Relaxed structures: WMoS4

In a sheet of WMoS4, every W atom was replaced by Nb, Sn or Re. Each began in the structure of WMoS4, and the atoms and the in-plane lattice relaxed within its symmetry.

A sheet of WMoS4, relaxed in r2SCAN (VASP):
12
Lattice="0 -6.369 0 5.5152 0 0 0 0 16.1425" pbc="T T F"
S 0.914 -5.574 6.517
S 3.683 -3.982 6.515
S 0.926 -2.387 6.515
S 3.671 -0.795 6.517
W 4.59 -5.571 8.071
Mo 1.845 -3.979 8.071
Mo 4.603 -2.39 8.071
W 1.832 -0.798 8.071
S 0.914 -5.574 9.626
S 3.683 -3.982 9.628
S 0.926 -2.387 9.628
S 3.671 -0.795 9.626

A sheet of NbMoS4, relaxed in r2SCAN (VASP):
12
Lattice="0 -6.5601 0 5.6761 0 0 0 0 16.1398" pbc="T T F"
S 0.989 -5.713 6.532
S 3.738 -4.075 6.53
S 0.9 -2.485 6.53
S 3.827 -0.847 6.532
Nb 4.759 -5.696 8.07
Mo 1.871 -4.058 8.07
Mo 4.71 -2.502 8.07
Nb 1.921 -0.864 8.07
S 0.989 -5.713 9.608
S 3.738 -4.075 9.61
S 0.9 -2.485 9.61
S 3.827 -0.847 9.608

A sheet of NbMoS4, relaxed in PBEsol (GPAW):
12
Lattice="0 -6.4708 0 5.5949 0 0 0 0 16.1398" pbc="T T F"
S 0.971 -5.634 6.523
S 3.689 -4.017 6.525
S 0.892 -2.454 6.525
S 3.769 -0.836 6.523
Nb 4.685 -5.627 8.07
Mo 1.848 -4.013 8.07
Mo 4.645 -2.458 8.07
Nb 1.888 -0.844 8.07
S 0.971 -5.634 9.617
S 3.689 -4.017 9.615
S 0.892 -2.454 9.615
S 3.769 -0.836 9.617

A sheet of SnMoS4, relaxed in r2SCAN (VASP):
12
Lattice="0 -7.1408 0 5.7562 0 0 0 0 16.1463" pbc="T T F"
S 1.074 -6.007 6.494
S 3.746 -4.367 6.539
S 0.867 -2.773 6.539
S 3.952 -1.134 6.494
Sn 4.802 -6.245 8.073
Mo 1.871 -4.356 8.073
Mo 4.749 -2.785 8.073
Sn 1.924 -0.895 8.073
S 3.746 -4.367 9.607
S 0.867 -2.773 9.607
S 1.074 -6.007 9.652
S 3.952 -1.134 9.652

A sheet of SnMoS4, relaxed in PBEsol (GPAW):
12
Lattice="0 -7.0783 0 5.6776 0 0 0 0 16.1463" pbc="T T F"
S 1.08 -5.94 6.492
S 3.681 -4.327 6.53
S 0.842 -2.751 6.53
S 3.919 -1.138 6.492
Sn 4.73 -6.186 8.073
Mo 1.836 -4.307 8.073
Mo 4.674 -2.771 8.073
Sn 1.892 -0.892 8.073
S 3.681 -4.327 9.616
S 0.842 -2.751 9.616
S 1.08 -5.94 9.655
S 3.919 -1.138 9.655

A sheet of ReMoS4, relaxed in r2SCAN (VASP):
12
Lattice="0 -6.4081 0 5.4805 0 0 0 0 16.1072" pbc="T T F"
S 3.642 -3.987 6.444
S 0.901 -2.421 6.444
S 0.933 -5.654 6.573
S 3.673 -0.754 6.573
Re 4.526 -5.458 8.054
Mo 1.855 -3.935 8.054
Mo 4.595 -2.473 8.054
Re 1.785 -0.95 8.054
S 0.933 -5.654 9.534
S 3.673 -0.754 9.534
S 3.642 -3.987 9.664
S 0.901 -2.421 9.664
